Relaxed structures: BaI2O6

In BaI2O6, one O atom in 24 (site 3 of 3) was replaced by N, S or Cl. All runs used one cell of 36 atoms, in which the atoms and the lattice relaxed.

BaI2O6 (C2/c), relaxed in r2SCAN+D4:
{"group": "C2/c", "cell": {"a": 12.482, "b": 7.937, "c": 8.457, "beta": 128.51}, "sites": [["Ba", "4e", 0, 0.1333, 0.25], ["I", "8f", 0.1813, 0.4705, 0.6911], ["O", "8f", 0.0814, 0.3385, 0.0747], ["O", "8f", 0.1476, 0.0594, 0.6541], ["O", "8f", 0.1828, 0.4, 0.4881]]}

N substituting for O (site 3 of 3) in BaI2O6 (C2/c), 1 in 24, spin-polarized, relaxed in HSE06:
36
Lattice="0.0388 8.2562 0.0426 -5.2139 0.0104 6.593 7.3058 0.0689 6.722" pbc="T T T"
O 1.092 0.446 1.028
I 1.282 3.919 1.316
Ba -1.219 7.114 1.701
O 3.044 1.274 2.835
O -0.271 5.013 3.322
O 1.403 7.43 3.42
O -2.01 2.966 3.833
O -1.505 7.948 4.308
O 4.738 3.771 4.412
I 4.943 0.218 4.69
I -1.33 4.413 4.657
Ba -3.901 1.244 4.959
Ba 2.341 5.317 4.986
I -0.222 0.197 5.38
O -0.023 3.686 5.652
O 0.287 6.869 6.122
O 6.699 2.993 6.224
O -2.865 3.331 6.582
N 3.418 7.45 6.62
O -1.296 0.825 6.691
O 4.994 5.08 6.76
O 1.634 1.165 7.214
O -4.518 5.456 7.165
O 2.138 4.541 7.618
I 2.367 7.99 8.122
Ba -0.225 2.945 8.339
I 3.459 4.01 8.721
I -2.754 8.05 8.681
O -2.604 4.539 8.961
O 3.625 0.507 9.069
O 3.978 5.587 9.42
O 0.783 0.9 9.972
O 2.373 3.422 10.038
O -0.769 6.969 10.518
I 0.836 4.481 12.019
O 1.128 7.906 12.356

N substituting for O (site 3 of 3) in BaI2O6 (C2/c), 1 in 24, spin-polarized, relaxed in PBEsol:
36
Lattice="0.0571 7.8287 0.0307 -5.2116 -0.0116 6.5202 7.2106 0.0732 6.5761" pbc="T T T"
O 1.055 0.562 1.061
I 1.276 3.714 1.213
Ba -1.202 6.858 1.692
O 3.047 1.296 2.883
O -0.218 4.709 3.171
O 1.32 7.078 3.441
O -2.048 2.704 3.678
O -1.557 7.377 4.343
O 4.658 3.466 4.374
I 4.862 0.213 4.541
I -1.334 4.166 4.524
Ba 2.297 4.93 4.881
I -0.256 0.182 5.369
O -0.027 3.352 5.506
O 0.354 6.431 6.126
O 6.639 2.789 6.2
O -2.847 3.163 6.361
N 3.456 7.065 6.364
O -1.348 0.756 6.73
O 4.847 4.845 6.71
O 1.579 1.175 6.957
O -4.594 5.23 6.969
O 2.056 4.438 7.558
I 2.365 7.553 7.872
Ba -0.251 2.882 8.213
I 3.393 3.783 8.627
I -2.771 7.617 8.614
O -2.586 4.426 8.737
O 3.589 0.609 8.823
O 3.985 5.354 9.365
O 0.77 0.803 9.721
O 2.256 3.256 9.969
O -0.881 6.511 10.251
Ba 3.286 1.119 11.467
I 0.757 4.263 11.878
O 1.084 7.353 12.095

N substituting for O (site 3 of 3) in BaI2O6 (C2/c), 1 in 24, spin-polarized, relaxed in r2SCAN:
36
Lattice="0.0415 7.987 0.0386 -5.2935 0.0051 6.6823 7.2627 0.0661 6.6907" pbc="T T T"
O 1.064 0.491 1.036
I 1.294 3.783 1.288
Ba -1.243 6.951 1.724
O 3.028 1.297 2.831
O -0.277 4.831 3.32
O 1.347 7.205 3.442
O -2.051 2.798 3.863
O 4.693 3.59 4.401
O -1.577 7.613 4.378
I 4.922 0.231 4.65
I -1.357 4.268 4.667
Ba -3.968 1.129 5.028
Ba 2.301 5.077 4.988
I -0.292 0.197 5.438
O -0.056 3.504 5.668
O 6.656 2.84 6.211
O 0.262 6.596 6.176
O -2.921 3.228 6.623
N 3.389 7.222 6.596
O -1.376 0.792 6.77
O 4.912 4.914 6.762
O 1.58 1.184 7.225
O -4.628 5.32 7.234
O 2.06 4.447 7.662
I 2.322 7.712 8.113
Ba -0.302 2.917 8.383
I 3.378 3.846 8.758
I -2.866 7.78 8.779
O -2.672 4.46 9.009
O 3.568 0.539 9.074
O 3.943 5.427 9.451
O 0.705 0.862 10.003
O 2.271 3.307 10.092
O -0.904 6.697 10.573
I 0.701 4.339 12.101
O 1.025 7.586 12.396

N substituting for O (site 3 of 3) in BaI2O6 (C2/c), 1 in 24, spin-polarized, relaxed in r2SCAN+D4:
36
Lattice="0.0428 7.8452 0.0363 -5.2791 0.0024 6.6406 7.2474 0.0646 6.652" pbc="T T T"
O 1.058 0.519 1.055
I 1.293 3.721 1.262
Ba -1.242 6.872 1.712
O 3.028 1.298 2.843
O -0.267 4.737 3.27
O 1.339 7.083 3.449
O -2.047 2.717 3.811
O 4.681 3.488 4.398
O -1.578 7.434 4.379
I 4.909 0.229 4.605
I -1.352 4.186 4.619
Ba -3.959 1.063 4.998
Ba 2.297 4.941 4.958
I -0.291 0.19 5.423
O -0.051 3.405 5.61
O 6.645 2.767 6.203
O 0.277 6.455 6.169
O -2.911 3.175 6.549
N 3.39 7.099 6.522
O 4.893 4.827 6.746
O -1.375 0.774 6.76
O 1.577 1.188 7.152
O -4.624 5.249 7.161
O 2.057 4.401 7.64
I 2.321 7.576 8.041
Ba -0.297 2.908 8.33
I 3.375 3.771 8.722
I -2.857 7.641 8.742
O -2.657 4.418 8.925
O 3.565 0.562 8.994
O 3.954 5.344 9.425
O 0.712 0.838 9.912
O 2.266 3.249 10.06
O -0.906 6.552 10.482
I 0.702 4.257 12.043
O 1.026 7.422 12.3

S substituting for O (site 3 of 3) in BaI2O6 (C2/c), 1 in 24, relaxed in HSE06:
36
Lattice="-0.0251 8.4491 0.0938 -5.3964 0.0937 6.7694 7.3132 0.0545 6.7032" pbc="T T T"
I 1.254 3.955 1.35
Ba -1.215 7.155 1.759
O 2.531 4.555 2.467
O -0.341 5.091 3.433
O 1.373 7.564 3.472
O -2.072 3.02 4.009
O -1.615 8.12 4.301
I 4.981 0.372 4.607
I -1.467 4.544 4.737
Ba 2.152 5.357 5.047
Ba -4.006 1.376 5.18
I -0.355 0.216 5.397
O -0.177 3.912 5.824
O 0.124 7.103 6.216
O -1.504 0.831 6.649
O -3.021 3.469 6.831
O 5.029 5.086 6.762
S 3.394 7.594 6.8
O 1.366 1.391 7.374
O -4.713 5.586 7.389
O -4.288 0.424 7.775
O 2.039 4.643 7.765
Ba -0.453 3.129 8.441
I 2.02 8.444 8.394
I 3.347 4.063 8.856
I -2.971 8.28 8.915
O 3.35 0.744 9.284
O -2.372 1.382 9.532
O 4.03 5.576 9.559
O 0.613 1.104 10.022
O 2.282 3.564 10.219
O -1.027 7.391 10.704
O -0.652 3.946 11.137
I 0.664 4.599 12.177
O 0.913 8.29 12.482
O 1.333 3.105 12.934

S substituting for O (site 3 of 3) in BaI2O6 (C2/c), 1 in 24, relaxed in PBEsol:
36
Lattice="-0.008 7.9317 0.0843 -5.4452 0.0692 6.7601 7.1996 0.0594 6.5521" pbc="T T T"
O 1.051 0.492 1.063
I 1.254 3.724 1.237
Ba -1.257 6.849 1.767
O 3.056 1.311 2.806
O -0.328 4.745 3.299
O 1.275 7.151 3.523
O -2.178 2.744 3.885
O 4.636 3.493 4.323
O -1.687 7.476 4.389
I -1.498 4.268 4.63
Ba 2.099 4.891 4.95
Ba -4.027 1.154 5.158
I -0.415 0.215 5.447
O -0.208 3.509 5.686
O 0.173 6.591 6.275
S 3.363 7.162 6.521
O -1.601 0.763 6.735
O -3.022 3.295 6.681
O 4.879 4.705 6.758
O 1.245 1.366 7.2
O -4.857 5.327 7.26
O 1.886 4.489 7.706
I 1.962 7.872 8.194
Ba -0.539 3.045 8.343
I 3.202 3.815 8.781
I -3.067 7.763 8.928
O 3.306 0.737 9.069
O -2.911 4.522 9.083
O 3.938 5.35 9.477
O 0.594 0.974 9.805
O 2.106 3.388 10.179
O -1.17 6.817 10.507
I -0.505 0.424 11.191
I 0.503 4.314 12.115
O 0.826 7.614 12.283
O 1.257 2.809 12.851

S substituting for O (site 3 of 3) in BaI2O6 (C2/c), 1 in 24, relaxed in r2SCAN:
36
Lattice="-0.0072 8.0596 0.0913 -5.5079 0.074 6.9149 7.251 0.0657 6.6768" pbc="T T T"
O 1.08 0.429 1.036
I 1.267 3.773 1.305
Ba -1.281 6.93 1.808
O 2.537 4.44 2.416
O -0.372 4.841 3.452
O 1.317 7.246 3.515
O -2.177 2.829 4.056
O 4.673 3.625 4.367
O -1.692 7.702 4.43
I -1.506 4.344 4.783
Ba 2.125 5.004 5.054
Ba -4.079 1.218 5.272
I -0.436 0.22 5.52
O -0.23 3.622 5.851
O 0.088 6.696 6.305
S 3.314 7.325 6.695
O -1.593 0.785 6.804
O 4.929 4.813 6.805
O -3.1 3.336 6.906
O 1.279 1.396 7.49
O -4.875 5.391 7.519
O 1.898 4.522 7.823
I 1.986 8.003 8.416
Ba -0.553 3.067 8.543
I 3.199 3.894 8.917
I -3.114 7.879 9.082
O 3.328 0.671 9.31
O 3.901 5.432 9.589
O -2.454 1.363 9.691
O 0.58 0.987 10.112
O 2.115 3.438 10.295
O -1.142 6.937 10.835
I -0.502 0.421 11.472
I 0.469 4.404 12.33
O 0.807 7.796 12.61
O 1.193 2.89 13.033

S substituting for O (site 3 of 3) in BaI2O6 (C2/c), 1 in 24, relaxed in r2SCAN+D4 (doubtful: it relaxed to a cell whose proportions differ from the given one's by over 8%):
36
Lattice="0.0012 7.8925 0.0882 -5.5035 0.0647 6.8828 7.2305 0.0698 6.6334" pbc="T T T"
O 1.069 0.471 1.061
I 1.269 3.706 1.275
Ba -1.294 6.842 1.794
O -0.369 4.736 3.403
O 1.311 7.107 3.529
O -2.192 2.747 4.001
O 4.66 3.521 4.361
O -1.691 7.503 4.436
I -1.504 4.252 4.737
Ba 2.119 4.835 5.023
Ba -4.067 1.139 5.247
I -0.44 0.208 5.517
O -0.234 3.493 5.787
O 0.095 6.518 6.304
S 3.296 7.186 6.598
O -1.598 0.76 6.803
O -3.09 3.275 6.842
O 4.918 4.701 6.8
O 1.265 1.383 7.432
O -4.878 5.311 7.454
O 1.879 4.461 7.794
I 1.989 7.82 8.346
Ba -0.557 3.051 8.493
I 3.183 3.817 8.879
I -3.116 7.714 9.058
O 3.333 0.665 9.227
O -2.965 4.462 9.256
O 3.884 5.359 9.546
O -2.444 1.357 9.672
O 0.596 0.956 10.031
O 2.101 3.379 10.263
O -1.134 6.758 10.748
I -0.496 0.407 11.391
I 0.459 4.313 12.28
O 0.812 7.593 12.525
O 1.196 2.803 12.978

Cl substituting for O (site 3 of 3) in BaI2O6 (C2/c), 1 in 24, spin-polarized, relaxed in HSE06:
36
Lattice="0.0521 8.1696 0.1939 -5.6266 0.1322 7.1365 7.1548 0.214 6.6832" pbc="T T T"
O 0.674 5.369 0.725
I 1.361 3.841 1.385
Ba -1.241 7.016 1.889
O 2.595 4.512 2.512
O 1.486 7.428 3.586
O -0.363 4.926 3.655
O -2.298 3.064 4.272
O -1.546 7.962 4.365
I 4.903 0.505 4.63
I -1.469 4.486 5.011
Ba 2.184 5.271 5.152
Ba -4.222 1.417 5.463
I -0.574 0.152 5.599
O -0.261 3.657 6.049
O -0.078 6.649 6.296
O -1.927 0.541 6.721
Cl 3.154 7.784 6.713
O 4.879 5.105 6.859
O -3.129 3.501 7.207
O 1.935 4.558 7.831
O 0.657 0.963 7.901
O -4.536 0.585 8.143
Ba -0.551 3.236 8.828
I 3.179 4.139 9.066
I 1.643 7.935 9.073
I -3.134 8.11 9.335
O 3.01 0.681 9.496
O 3.736 5.761 9.616
O -2.509 1.49 9.777
O 2.005 3.751 10.375
O 0.459 1.371 10.604
O -1.082 7.288 11.072
O -0.913 4.067 11.563
I 0.342 4.764 12.648
O 0.592 8.182 13.082
O 1.076 3.269 13.337

Cl substituting for O (site 3 of 3) in BaI2O6 (C2/c), 1 in 24, spin-polarized, relaxed in PBEsol (doubtful):
36
Lattice="0.0026 7.6373 0.0456 -5.7327 0.0279 7.1292 6.9975 0.0378 6.4474" pbc="T T T"
O 0.494 5.09 0.555
O 0.999 0.524 0.995
I 1.242 3.546 1.217
Ba -1.364 6.64 1.839
O 2.475 4.327 2.319
O -0.416 4.499 3.433
O 1.18 6.935 3.445
O -2.381 2.593 4.077
O -1.79 7.135 4.488
I -1.595 4.107 4.773
Ba 2.066 4.8 4.978
Ba -4.275 1.067 5.431
I -0.624 0.205 5.664
O -0.381 3.271 5.852
Cl 3.152 7.425 6.328
O 0.024 6.25 6.37
O 4.595 4.615 6.59
O -1.902 0.621 6.908
O -3.308 3.195 7.006
O 0.808 1.088 7.527
O 1.689 4.277 7.697
I 1.509 7.263 8.478
Ba -0.83 2.92 8.574
I 2.913 3.547 8.845
I -3.434 7.402 9.199
O 2.94 0.407 9.27
O 3.688 5.101 9.448
O -2.694 1.316 9.811
O 0.281 0.839 10.131
O 1.744 3.256 10.211
O -1.578 6.481 10.731
O -1.194 3.438 11.292
I -0.896 0.368 11.481
I 0.04 4.224 12.388
O 0.39 7.21 12.568
O 0.785 2.69 13.091

Cl substituting for O (site 3 of 3) in BaI2O6 (C2/c), 1 in 24, spin-polarized, relaxed in r2SCAN:
36
Lattice="0.0568 7.8772 0.1436 -5.6556 0.0792 7.189 7.1038 0.1701 6.6623" pbc="T T T"
O 0.636 5.254 0.689
O 1.053 0.507 1.008
I 1.346 3.715 1.339
Ba -1.288 6.851 1.897
O -0.362 4.726 3.61
O 1.376 7.181 3.556
O -2.302 2.847 4.233
O -1.643 7.588 4.483
I -1.478 4.29 4.974
Ba 2.178 5.024 5.126
Ba -4.215 1.25 5.49
I -0.589 0.147 5.7
O -0.271 3.428 6.007
O -0.055 6.35 6.366
Cl 3.106 7.614 6.608
O 4.777 4.901 6.796
O -1.906 0.564 6.876
O -3.165 3.357 7.189
O 1.868 4.342 7.814
O 0.657 0.898 7.917
Ba -0.62 3.102 8.799
I 3.12 3.868 9.041
I 1.648 7.522 8.999
I -3.222 7.758 9.359
O 3.025 0.563 9.482
O -3.064 4.503 9.641
O 3.713 5.501 9.578
O -2.568 1.43 9.857
O 1.945 3.539 10.376
O 0.456 1.199 10.578
O -1.189 6.886 11.07
O -0.984 3.792 11.544
I -0.756 0.547 11.778
I 0.253 4.534 12.644
O 0.551 7.74 13.045
O 0.987 3.026 13.345

Cl substituting for O (site 3 of 3) in BaI2O6 (C2/c), 1 in 24, spin-polarized, relaxed in r2SCAN+D4:
36
Lattice="0.0672 7.7401 0.129 -5.6236 0.0579 7.1445 7.0758 0.1646 6.6301" pbc="T T T"
O 0.628 5.2 0.655
O 1.036 0.54 1.029
I 1.345 3.664 1.309
Ba -1.293 6.781 1.884
O -0.338 4.629 3.556
O 1.36 7.071 3.556
O -2.276 2.75 4.167
O -1.651 7.405 4.494
I -1.455 4.191 4.92
Ba 2.184 4.891 5.089
Ba -4.18 1.17 5.457
I -0.584 0.122 5.704
O -0.249 3.307 5.937
O -0.049 6.186 6.363
Cl 3.073 7.529 6.515
O 4.752 4.83 6.759
O -1.896 0.551 6.881
O -3.137 3.295 7.109
O 1.872 4.245 7.769
O 0.652 0.857 7.874
Ba -0.607 3.068 8.729
I 1.679 7.353 8.929
I 3.128 3.761 8.989
I -3.202 7.609 9.312
O 3.046 0.555 9.397
O -3.029 4.45 9.55
O 3.724 5.396 9.522
O -2.546 1.415 9.826
O 1.958 3.464 10.334
O 0.492 1.154 10.502
O -1.165 6.728 10.974
O -0.963 3.685 11.476
I -0.738 0.527 11.696
I 0.269 4.448 12.568
O 0.566 7.565 12.954
O 0.997 2.941 13.284
